Monoclinic MoPt2Ni2 from first principles

MoPt2Ni2 was modelled from WPt2Ni2 (C2/m) by replacing W by Mo.

How was it computed?
Our DFT code relaxed the cell in r2SCAN, with our DFT code's soft PAW datasets, plane waves to 500 eV, Gaussian smearing of 0.1 eV. A copy was also relaxed with the hybrid HSE06 (our DFT code), PBEsol (our DFT code) and the machine-learned potential SevenNet-0.

Computing times, on virtual CPUs of a shared AMD EPYC server
Method | k-points | One run
r2SCAN (our DFT code) | 12×12×9 | 1.8 min on 1 CPU
PBEsol (our DFT code) | 12×12×9 | 81 s on 1 CPU
r2SCAN (our DFT code, second run) | 12×12×9 | 74 s on 1 CPU
mBEEF (VASP) | 12×12×9 | not given
HSE06 (our DFT code) | 10×10×7 | 95 s on 6 CPUs
SevenNet-0 | n/a | under 1 s on 1 CPU
PBEsol+DMFT (w2dynamics) | 10×10×10 | not given
One run is the wall time to compute the 5-atom cell from scratch, at fixed geometry with those k-points, plus any analysis of its bands, orbitals and charges, which differs between methods. DMFT's k-points and times are for primitive cells, which can have fewer atoms, and one run covers its bands and all the iterations of its loop.

The properties listed below are for a state with no moment on Ni. HSE06 tends to make a metal's bands too wide and its moments too large, so a GGA is often nearer to measurement. The density of states is a broadened average over interpolated bands, and can be 20% or more from the value at the Fermi level itself.

Where are the atoms?
data_MoPt2Ni2
_symmetry_space_group_name_H-M 'C2/m'
_symmetry_Int_Tables_number 12
_cell_length_a 8.289
_cell_length_b 3.737
_cell_length_c 5.952
_cell_angle_alpha 90
_cell_angle_beta 133.51
_cell_angle_gamma 90
loop_
_atom_site_label
_atom_site_fract_x
_atom_site_fract_y
_atom_site_fract_z
Ni1 0.3904 0 0.1856
Mo1 0 0 0
Pt1 0.205 0 0.6136

What is known of its stability?
At 0 K, r2SCAN finds no imaginary vibration at the zone centre.

What does the calculation predict?
Property | r2SCAN | HSE06 | PBEsol | SevenNet-0
Formation energy (eV/atom) | −0.203 | −0.163 | −0.236 | −0.290
Volume per atom (Å³) | 13.37 | 13.21 | 13.19 | 13.60
Bulk modulus (GPa) | n/a | 270 | 275 | 232
Density of states at E_F (states/eV per atom) | 0.82 | 0.54 | 0.86 | n/a
Shear modulus (GPa) | n/a | 105 | 111 | 49
Debye temperature from elasticity (K) | n/a | 371 | 382 | 257
Highest phonon at Γ (cm⁻¹) | 217 | 224 | 224 | 210

It has no band gap in r2SCAN, and the states at the Fermi level are mainly Ni d and Pt d. It has none in HSE06 either. The force field EAM has no result, as it relaxes the crystal to another structure. Dynamical mean-field theory (PBEsol+DMFT in w2dynamics; U = 3.2 eV and J = 0.53 eV on Mo d; U = 8.5 eV and J = 0.93 eV on Ni d) describes the paramagnet at 600 K. Such results depend on U and J. The paramagnet is a Fermi liquid. It has a mass enhancement of 1.3 and no large unscreened d moment.